Relaxed structures: MgY2CoC

In MgY2CoC, one Co atom in 6 was replaced by Mn or Pd. All runs used one cell of 30 atoms, in which the atoms and the lattice relaxed.

Mn substituting for Co in MgY2CoC (P4/mmm), 1 in 6, relaxed in r2SCAN:
{"group": "I4/mmm", "cell": {"a": 7.178, "c": 22.002}, "sites": [["C", "4e", 0, 0, 0.0837], ["C", "4e", 0, 0, 0.2513], ["C", "4e", 0, 0, 0.4171], ["Co", "2b", 0, 0, 0.5], ["Co", "4e", 0, 0, 0.1687], ["Co", "4e", 0, 0, 0.3341], ["Mg", "4c", 0, 0.5, 0], ["Mg", "8g", 0, 0.5, 0.1665], ["Mn", "2a", 0, 0, 0], ["Y", "8f", 0.25, 0.25, 0.25], ["Y", "16m", 0.2477, 0.2477, 0.0832]]}

Mn substituting for Co in MgY2CoC (P4/mmm), 1 in 6, relaxed in PBEsol:
{"group": "I4/mmm", "cell": {"a": 7.082, "c": 21.93}, "sites": [["C", "4e", 0, 0, 0.0838], ["C", "4e", 0, 0, 0.2512], ["C", "4e", 0, 0, 0.4171], ["Co", "2b", 0, 0, 0.5], ["Co", "4e", 0, 0, 0.1684], ["Co", "4e", 0, 0, 0.3342], ["Mg", "4c", 0, 0.5, 0], ["Mg", "8g", 0, 0.5, 0.1665], ["Mn", "2a", 0, 0, 0], ["Y", "8f", 0.25, 0.25, 0.25], ["Y", "16m", 0.2477, 0.2477, 0.0832]]}

Mn substituting for Co in MgY2CoC (P4/mmm), 1 in 6, relaxed in HSE06:
{"group": "I4/mmm", "cell": {"a": 7.152, "c": 21.908}, "sites": [["C", "4e", 0, 0, 0.0834], ["C", "4e", 0, 0, 0.2517], ["C", "4e", 0, 0, 0.417], ["Co", "2b", 0, 0, 0.5], ["Co", "4e", 0, 0, 0.1693], ["Co", "4e", 0, 0, 0.3341], ["Mg", "4c", 0, 0.5, 0], ["Mg", "8g", 0, 0.5, 0.1662], ["Mn", "2a", 0, 0, 0], ["Y", "8f", 0.25, 0.25, 0.25], ["Y", "16m", 0.247, 0.247, 0.0829]]}

Pd substituting for Co in MgY2CoC (P4/mmm), 1 in 6, relaxed in r2SCAN:
{"group": "I4/mmm", "cell": {"a": 7.177, "c": 22.275}, "sites": [["C", "4e", 0, 0, 0.091], ["C", "4e", 0, 0, 0.2534], ["C", "4e", 0, 0, 0.4176], ["Co", "2b", 0, 0, 0.5], ["Co", "4e", 0, 0, 0.1714], ["Co", "4e", 0, 0, 0.3346], ["Mg", "4c", 0, 0.5, 0], ["Mg", "8g", 0, 0.5, 0.1677], ["Pd", "2a", 0, 0, 0], ["Y", "8f", 0.25, 0.25, 0.25], ["Y", "16m", 0.2482, 0.2482, 0.4153]]}

Pd substituting for Co in MgY2CoC (P4/mmm), 1 in 6, relaxed in PBEsol:
{"group": "I4/mmm", "cell": {"a": 7.081, "c": 22.199}, "sites": [["C", "4e", 0, 0, 0.0905], ["C", "4e", 0, 0, 0.2533], ["C", "4e", 0, 0, 0.4176], ["Co", "2b", 0, 0, 0.5], ["Co", "4e", 0, 0, 0.1712], ["Co", "4e", 0, 0, 0.3346], ["Mg", "4c", 0, 0.5, 0], ["Mg", "8g", 0, 0.5, 0.1676], ["Pd", "2a", 0, 0, 0], ["Y", "8f", 0.25, 0.25, 0.25], ["Y", "16m", 0.2482, 0.2482, 0.4152]]}

Pd substituting for Co in MgY2CoC (P4/mmm), 1 in 6, relaxed in HSE06:
{"group": "I4/mmm", "cell": {"a": 7.161, "c": 22.175}, "sites": [["C", "4e", 0, 0, 0.0918], ["C", "4e", 0, 0, 0.2537], ["C", "4e", 0, 0, 0.4177], ["Co", "2b", 0, 0, 0.5], ["Co", "4e", 0, 0, 0.1718], ["Co", "4e", 0, 0, 0.3348], ["Mg", "4c", 0, 0.5, 0], ["Mg", "8g", 0, 0.5, 0.1677], ["Pd", "2a", 0, 0, 0], ["Y", "8f", 0.25, 0.25, 0.25], ["Y", "16m", 0.2482, 0.2482, 0.4153]]}
